Relaxed structures: In2PAs

Films of In2PAs with (11-20) faces were cut to different thicknesses. Each has the bulk's composition, and bare surfaces. Indices refer to the conventional cell of the ordered crystal (R-3m). On the cubic axes of the simpler crystal in which P and As aren't told apart, (11-20) is of the type {110}. The in-plane lattice was held at the bulk's, and all atoms relaxed.

In2PAs (R-3m), relaxed in r2SCAN (VASP):
{"group": "R-3m", "cell": {"a": 3.934, "c": 19.579}, "sites": [["As", "3b", 0, 0, 0.5], ["In", "6c", 0, 0, 0.2537], ["P", "3a", 0, 0, 0]]}

In2PAs (R-3m), relaxed in PBEsol (GPAW):
{"group": "R-3m", "cell": {"a": 3.899, "c": 19.448}, "sites": [["As", "3b", 0, 0, 0.5], ["In", "6c", 0, 0, 0.2539], ["P", "3a", 0, 0, 0]]}

The (11-20) surface of In2PAs (R-3m), 3.9 Å film, relaxed in r2SCAN (VASP):
8
Lattice="6.9107 -0.0048 0 -2.2348 6.4366 0 0 0 14.9534" pbc="T T F"
As 3.455 -0.002 6.248
P -1.117 3.218 6.435
In 1.138 1.655 6.995
In 3.537 4.777 6.995
In 4.655 1.559 7.958
In 0.021 4.873 7.958
P 0 0 8.519
As 2.338 3.216 8.706

The (11-20) surface of In2PAs (R-3m), 5.9 Å film, relaxed in r2SCAN (VASP):
12
Lattice="6.9107 -0.0048 0 -2.2348 6.4366 0 0 0 16.9068" pbc="T T F"
As 3.455 -0.002 6.502
In 1.09 1.61 6.597
P -1.117 3.218 6.572
In 3.586 4.821 6.597
P 0 0 8.453
In 4.682 1.621 8.453
As 2.338 3.216 8.453
In -0.006 4.811 8.453
In 1.09 1.61 10.31
P -1.117 3.218 10.335
In 3.586 4.821 10.31
As 3.455 -0.002 10.405

The (11-20) surface of In2PAs (R-3m), 5.9 Å film, relaxed in PBEsol (GPAW):
12
Lattice="6.8611 -0.0012 0 -2.2155 6.3811 0 0 0 16.9068" pbc="T T F"
As 3.431 -0.001 6.518
In 1.081 1.592 6.597
P -1.108 3.191 6.58
In 3.564 4.787 6.597
P 0 0 8.453
In 4.656 1.611 8.453
As 2.323 3.19 8.453
In -0.011 4.769 8.453
In 1.081 1.592 10.309
P -1.108 3.191 10.327
In 3.564 4.787 10.309
As 3.431 -0.001 10.389

The (11-20) surface of In2PAs (R-3m), 7.8 Å film, relaxed in r2SCAN (VASP):
16
Lattice="6.9107 -0.0048 0 -2.2348 6.4366 0 0 0 18.8602" pbc="T T F"
As 3.455 -0.002 6.33
P -1.117 3.218 6.458
In 1.112 1.614 6.722
In 3.564 4.818 6.722
In 4.666 1.591 8.153
In 0.01 4.841 8.153
P 0 0 8.449
As 2.338 3.216 8.514
As 3.455 -0.002 10.346
P -1.117 3.218 10.411
In 1.128 1.622 10.708
In 3.548 4.809 10.708
In 4.681 1.6 12.139
In -0.006 4.832 12.139
P 0 0 12.403
As 2.338 3.216 12.531
